BaSrScFeO6 (F-43m)

This crystal was derived from Ba2LaFeO6 (Fm-3m) by replacing 50% of the Ba by Sr in an ordered pattern, then replacing La by Sc.

Method
We optimised the atoms and lattice with plane-wave PBEsol in VASP, keeping the symmetry. We then ran the hybrid HSE06 (VASP) on the result. For comparison we relaxed it with the machine-learned potential MACE-MPA-0 and r2SCAN (VASP).

Computing times, on virtual CPUs of a shared Intel Xeon server
Method | k-points | One run
PBEsol (VASP) | 7×7×7 | not given
r2SCAN (VASP) | 7×7×7 | not given
TM (VASP) | 7×7×7 | not given
HSE06 (VASP) | 6×6×6 | not given
MACE-MPA-0 | n/a | under 1 s on 1 CPU
PBEsol+DMFT (w2dynamics) | 10×10×10 | 13 min on 8 CPUs
One run is the wall time to compute the 10-atom cell from scratch, at fixed geometry with those k-points, plus any analysis of its bands, orbitals and charges, which differs between methods. HSE06 (VASP) takes its exact exchange from every second k-point along each axis. DMFT's k-points and times are for primitive cells, which can have fewer atoms, and one run covers its bands and all the iterations of its loop.

The spins were started parallel, and another order may lie lower.

Structure
data_BaSrScFeO6
_symmetry_space_group_name_H-M 'F-43m'
_symmetry_Int_Tables_number 216
_cell_length_a 7.866
_cell_length_b 7.866
_cell_length_c 7.866
_cell_angle_alpha 90
_cell_angle_beta 90
_cell_angle_gamma 90
loop_
_atom_site_label
_atom_site_fract_x
_atom_site_fract_y
_atom_site_fract_z
O1 0 0 0.2637
Fe1 0 0 0.5
Sr1 0.25 0.25 0.75
Ba1 0.25 0.25 0.25
Sc1 0 0 0

Sc has 6 O at 2.07 Å; Fe has 6 O at 1.86 Å.

Properties
Property | Method and value
Band gap (eV) | PBEsol gives 0.07, HSE06 gives 1.75, r2SCAN gives 0.57
Formation energy (eV/atom) | PBEsol gives −2.610, r2SCAN gives −2.769
Spin moment per atom (μB) | PBEsol gives 0.30, HSE06 gives 0.30, r2SCAN gives 0.30
Volume per atom (Å³) | PBEsol gives 12.17, MACE-MPA-0 gives 13.28, r2SCAN gives 12.41
Bulk modulus (GPa) | MACE-MPA-0 gives 117
Harmonic-mean electron mass (m_e) | r2SCAN gives 0.916

The PBEsol gap is so narrow that the bands may be crossed or inverted. Dynamical mean-field theory (PBEsol+DMFT in w2dynamics; U = 7.2 eV and J = 0.82 eV on Fe d; a static U of 8 eV on O p) describes the paramagnet at 600 K. Such results depend on U and J, and a gap is typically 0.6 eV off. The paramagnet is an insulator, whose states are 15% Fe d just below the gap and 82% just above. It has a gap of about 1.9 eV and unscreened d moments of up to 2.9 μB.

Stability
At 0 K, MACE-MPA-0 finds no imaginary vibration in a supercell of 80 atoms.